Relaxed structures: TiSnTaS6

In a sheet of TiSnTaS6, every S atom was replaced by Se or Te. Each began in the structure of TiSnTaS6, and the atoms and the in-plane lattice relaxed within its symmetry.

A sheet of TiSnTaS6, relaxed in LDA (VASP):
9
Lattice="6.1127 0 0 -3.0563 5.2937 0 0 0 15.8559" pbc="T T F"
S -1.015 1.861 6.516
S 1.952 3.484 6.516
S -0.937 5.242 6.516
Ta 3.056 1.765 7.716
Sn 0 0 8.036
Ti 0 3.529 8.057
S 3.91 0.033 9.339
S 1.13 1.891 9.339
S 4.129 3.37 9.339

A sheet of TiSnTaS6, relaxed in optB88-vdW (CP2K):
9
Lattice="6.2569 0 0 -3.1284 5.4186 0 0 0 15.8559" pbc="T T F"
S -1.08 1.941 6.495
S 1.988 3.513 6.495
S -0.908 5.384 6.495
Ta 3.128 1.806 7.71
Sn 0 0 8.038
Ti 0 3.612 8.075
S 3.971 0.03 9.356
S 1.168 1.965 9.356
S 4.246 3.424 9.356

A sheet of TiSnTaSe6, relaxed in r2SCAN (VASP):
9
Lattice="6.4926 0 0 -3.2463 5.6228 0 0 0 15.9932" pbc="T T F"
Se -1.105 1.98 6.481
Se 2.084 3.675 6.481
Se -0.979 5.59 6.481
Ta 3.246 1.874 7.813
Sn 0 0 8.094
Ti 0 3.749 8.105
Se 4.159 0.028 9.513
Se 1.191 2.007 9.513
Se 4.389 3.588 9.513

A sheet of TiSnTaSe6, relaxed in PBEsol (GPAW):
9
Lattice="6.3977 0 0 -3.1988 5.5405 0 0 0 15.9932" pbc="T T F"
Se -1.072 1.949 6.465
Se 2.047 3.638 6.465
Se -0.975 5.494 6.465
Ta 3.199 1.847 7.798
Sn 0 0 8.12
Ti 0 3.694 8.096
Se 4.073 0.032 9.528
Se 1.19 1.997 9.528
Se 4.334 3.512 9.528

A sheet of TiSnTaSe6, relaxed in LDA (VASP):
9
Lattice="6.3559 0 0 -3.1779 5.5044 0 0 0 15.9932" pbc="T T F"
Se -1.051 1.934 6.474
Se 2.028 3.627 6.474
Se -0.978 5.447 6.474
Ta 3.178 1.835 7.763
Sn 0 0 8.145
Ti 0 3.67 8.108
Se 4.029 0.038 9.519
Se 1.196 1.996 9.519
Se 4.309 3.47 9.519

A sheet of TiSnTaSe6, relaxed in optB88-vdW (CP2K):
9
Lattice="6.5402 0 0 -3.2701 5.6639 0 0 0 15.9932" pbc="T T F"
Se -1.13 2.036 6.445
Se 2.072 3.667 6.445
Se -0.942 5.625 6.445
Ta 3.27 1.888 7.779
Sn 0 0 8.116
Ti 0 3.776 8.131
Se 4.132 0.033 9.545
Se 1.233 2.069 9.545
Se 4.445 3.562 9.545

A sheet of TiSnTaTe6, relaxed in r2SCAN (VASP):
9
Lattice="6.954 0 0 -3.477 6.0224 0 0 0 16.2542" pbc="T T F"
Te 2.525 0.012 6.446
Te 5.681 2.181 6.446
Te 2.225 3.83 6.446
Sn 0 0 8.052
Ti 0 4.015 8.103
Ta 3.477 2.007 8.231
Te 1.211 2.14 9.815
Te -2.23 3.903 9.815
Te 1.018 6.002 9.815

A sheet of TiSnTaTe6, relaxed in PBEsol (GPAW):
9
Lattice="6.8052 0 0 -3.4026 5.8935 0 0 0 16.2542" pbc="T T F"
Te 2.564 0.012 6.434
Te 5.513 2.215 6.434
Te 2.131 3.667 6.434
Sn 0 0 7.921
Ti 0 3.929 8.164
Ta 3.403 1.965 8.305
Te 1.139 2.035 9.826
Te -2.21 3.89 9.826
Te 1.071 5.862 9.826

A sheet of TiSnTaTe6, relaxed in LDA (VASP):
9
Lattice="6.766 0 0 -3.383 5.8595 0 0 0 16.2542" pbc="T T F"
Te 2.587 0.014 6.446
Te 5.46 2.234 6.446
Te 2.101 3.612 6.446
Sn 0 0 7.857
Ti 0 3.906 8.187
Ta 3.383 1.953 8.348
Te 1.108 1.995 9.815
Te -2.209 3.902 9.815
Te 1.101 5.822 9.815

A sheet of TiSnTaSe6, held on the lattice of TiSnTaS6, relaxed in r2SCAN (VASP):
9
Lattice="6.2214 0 0 -3.1107 5.3879 0 0 0 15.8559" pbc="T T F"
Se -1.098 1.906 6.351
Se 2.009 3.484 6.351
Se -0.911 5.386 6.351
Sn 0 0 7.896
Ti 0 3.592 7.908
Ta 3.111 1.796 7.983
Se 1.068 1.891 9.511
Se -2.007 3.517 9.511
Se 0.939 5.367 9.511

A sheet of TiSnTaSe6, held on the lattice of TiSnTaS6, relaxed in PBEsol (GPAW):
9
Lattice="6.1496 0 0 -3.0748 5.3257 0 0 0 15.8559" pbc="T T F"
Se -1.092 1.905 6.337
Se 1.971 3.427 6.337
Se -0.879 5.319 6.337
Sn 0 0 7.873
Ti 0 3.55 7.923
Ta 3.075 1.775 7.992
Se 1.048 1.868 9.525
Se -1.981 3.484 9.525
Se 0.933 5.299 9.525

A sheet of TiSnTaSe6, held on the lattice of TiSnTaS6, relaxed in LDA (VASP):
9
Lattice="6.1126 0 0 -3.0563 5.2937 0 0 0 15.8559" pbc="T T F"
Se 2.265 0.008 6.35
Se 4.973 1.957 6.35
Se 1.931 3.328 6.35
Sn 0 0 7.726
Ti 0 3.529 7.94
Ta 3.056 1.765 8.111
Se 0.995 1.809 9.516
Se -1.987 3.527 9.516
Se 0.992 5.251 9.516

A sheet of TiSnTaSe6, held on the lattice of TiSnTaS6, relaxed in optB88-vdW (CP2K):
9
Lattice="6.2561 0 0 -3.1281 5.418 0 0 0 15.8559" pbc="T T F"
Se 2.315 0.021 6.326
Se 5.08 1.994 6.326
Se 1.989 3.403 6.326
Sn 0 0 7.755
Ti 0 3.612 7.88
Ta 3.128 1.806 8.131
Se 1.048 1.899 9.543
Se -2.008 3.561 9.543
Se 0.96 5.376 9.543
